Computed properties of Au3CuGa2 (Pmmn)

The starting structure is a calculated one from the Alexandria database (agm005745046).

We optimised the atoms and lattice with plane-wave r2SCAN in VASP, keeping the symmetry. For comparison we relaxed it with PBEsol (GPAW) and the machine-learned potential PET-MAD-S 1.6.

Computing times, on virtual CPUs of a shared Intel Xeon server
Method | k-points | One run
r2SCAN (VASP) | 9×3×6 | not given
r2SCAN (GPAW) | 9×3×6 | 2.4 min on 8 CPUs
PBEsol (GPAW) | 9×3×6 | 1.8 min on 4 CPUs
r2SCAN-L (VASP) | 9×3×6 | not given
PET-MAD-S 1.6 | n/a | under 1 s on 1 CPU
One run is the wall time to compute the 12-atom cell from scratch, at fixed geometry with those k-points, plus any analysis of its bands, orbitals and charges, which differs between methods.

The density of states is a broadened average over interpolated bands, and can be 20% or more from the value at the Fermi level itself.

Property | r2SCAN | PBEsol | PET-MAD-S 1.6
Formation energy (eV/atom) | −0.121 | −0.168 | −0.118
Volume per atom (Å³) | 16.35 | 16.02 | 16.34
Bulk modulus (GPa) | n/a | 131 | 98
Density of states within 0.4 eV of E_F (states/eV per atom) | 0.31 | 0.32 | n/a
Highest phonon at Γ (cm⁻¹) | n/a | 206 | 198

It has no band gap in r2SCAN.

At 0 K, PBEsol finds no imaginary vibration at the zone centre.

The crystal is orthorhombic (Pmmn). Its primitive cell in extended XYZ format, in Å:
12
Lattice="3.4152 0 0 0 10.7498 0 0 0 5.344" pbc="T T T"
Cu 1.708 5.375 0.678
Cu 0 0 4.666
Ga 1.708 9.101 0.799
Ga 0 7.024 4.545
Ga 1.708 1.649 0.799
Ga 0 3.726 4.545
Au 1.708 5.375 3.364
Au 0 0 1.98
Au 1.708 8.929 3.586
Au 0 7.195 1.758
Au 1.708 1.82 3.586
Au 0 3.555 1.758